Tetragonal AgCu2PSe4 from first principles

The starting structure is a calculated one from the Alexandria database (agm004786354).

How was it computed?
We optimised the atoms and lattice with plane-wave r2SCAN in VASP, keeping the symmetry. For comparison we relaxed it with the hybrid HSE06 (VASP) and PBEsol (Quantum ESPRESSO).

Computing times, on virtual CPUs of a shared Intel Xeon server
Method | k-points | One run
r2SCAN (VASP) | 7×7×7 | not given
r2SCAN (GPAW) | 7×7×7 | 3 min on 8 CPUs
PBEsol (Quantum ESPRESSO) | 7×7×7 | not given
MS2 (GPAW) | 7×7×7 | 4.7 min on 6 CPUs
SCAN0 (VASP) | 3×3×3 | not given
HSE06 (VASP) | 3×3×3 | not given
One run is the wall time to compute the 8-atom cell from scratch, at fixed geometry with those k-points, plus any analysis of its bands, orbitals and charges, which differs between methods. Semilocal runs correct the energies, forces and stresses of SCAN0 (VASP) and HSE06 (VASP) for a coarse k-mesh, and a single run's time leaves them out.

The formation energy's elemental references include orthorhombic P. The HSE06 k-mesh is coarse, which can put its gap about 0.1 eV off.

Where are the atoms?
The crystal is tetragonal (I-42m). Its primitive cell in extended XYZ format, in Å:
8
Lattice="-2.8936 2.8936 5.1938 2.8936 -2.8936 5.1938 2.8936 2.8936 -5.1938" pbc="T T T"
P 0 0 5.194
Cu 2.894 0 2.597
Cu 0 2.894 2.597
Se 1.281 -1.281 3.838
Se 1.613 1.613 1.356
Se -1.281 1.281 3.838
Se 1.281 1.281 6.55
Ag 0 0 0

Cu has 4 Se at 2.40 Å; Ag has 4 Se at 2.65 Å; P has 4 Se at 2.26 Å.

What does the calculation predict?
Property | r2SCAN | HSE06 | PBEsol
Band gap (eV) | 0.54 | 1.45 | 0.07
Formation energy (eV/atom) | −0.198 | −0.260 | −0.118
Volume per atom (Å³) | 21.74 | 22.06 | 21.17
Harmonic-mean electron mass (m_e) | 0.093 | 0.144 | n/a
Harmonic-mean hole mass (m_e) | 0.21 | 0.32 | n/a

In r2SCAN the gap is direct; the valence edge is mainly Cu d and Se p. SCAN0 typically makes a semiconductor's gap 0.7 eV too wide. The hybrid SCAN0 in the program VASP disagrees on the band gap, giving 2.40 eV.

What is known of its stability?
At 0 K, the machine-learned potential PET-MAD-S 1.6+D3(BJ) finds no imaginary vibration in a supercell of 64 atoms.